Zr3Ta3SiGe2 (P-6)

This crystal was built from ZrTiSi (P-62m) by replacing Ti by Ta, then replacing 66.7% of the Si by Ge in an ordered pattern.

Method
r2SCAN: meta-GGA DFT (our DFT code), gave the structure
HSE06: hybrid DFT (our DFT code), relaxed for itself
PBEsol: plane-wave DFT (our DFT code), relaxed for itself

Computing times, on virtual CPUs of a shared Intel Xeon server
Method | k-points | One run
r2SCAN (our DFT code) | 5×5×8 | 2.5 min on 1 CPU
r2SCAN (VASP) | 5×5×8 | not given
PBEsol (our DFT code) | 5×5×8 | 53 s on 1 CPU
r2SCAN+SOC (our DFT code) | 5×5×8 | 2 min on 2 CPUs
HISS (our DFT code) | 5×5×8 | 2.5 min on 6 CPUs
HSE06 (our DFT code) | 5×5×8 | 2.1 min on 6 CPUs
One run is the wall time to compute the 9-atom cell from scratch, at fixed geometry with those k-points, plus any analysis of its bands, orbitals and charges, which differs between methods.

HSE06 tends to make a metal's bands too wide and its moments too large, so a GGA is often nearer to measurement. The density of states is a broadened average over interpolated bands, and can be 20% or more from the value at the Fermi level itself. The k-mesh alone can make changes of about 3% in the density of states, so its trend here is hardly resolved.

Structure
data_Zr3Ta3SiGe2
_symmetry_space_group_name_H-M 'P-6'
_symmetry_Int_Tables_number 174
_cell_length_a 7.094
_cell_length_b 7.094
_cell_length_c 3.779
_cell_angle_alpha 90
_cell_angle_beta 90
_cell_angle_gamma 120
loop_
_atom_site_label
_atom_site_fract_x
_atom_site_fract_y
_atom_site_fract_z
Ge1 0 0 0
Ge2 0.6667 0.3333 0.5
Si1 0.3333 0.6667 0.5
Ta1 0.0037 0.2547 0.5
Zr1 0.0051 0.5954 0

Stability
At 0 K, the machine-learned potential PET-OMAD-S finds no imaginary vibration in a supercell of 18 atoms. Its r2SCAN energy of mixing from ZrTaSi and ZrTaGe in the P-62m structure is +15 meV/atom.

Properties
Formation energy (eV/atom): r2SCAN gives −0.611, HSE06 gives −0.658, PBEsol gives −0.614
Volume per atom (Å³): r2SCAN gives 18.30, HSE06 gives 18.21, PBEsol gives 17.91
Density of states within 0.4 eV of E_F (states/eV per atom): r2SCAN gives 0.75, HSE06 gives 0.65, PBEsol gives 0.77

It has no band gap in r2SCAN, and the states at the Fermi level are mainly Ta d and Zr d. It has none in HISS or HSE06 either.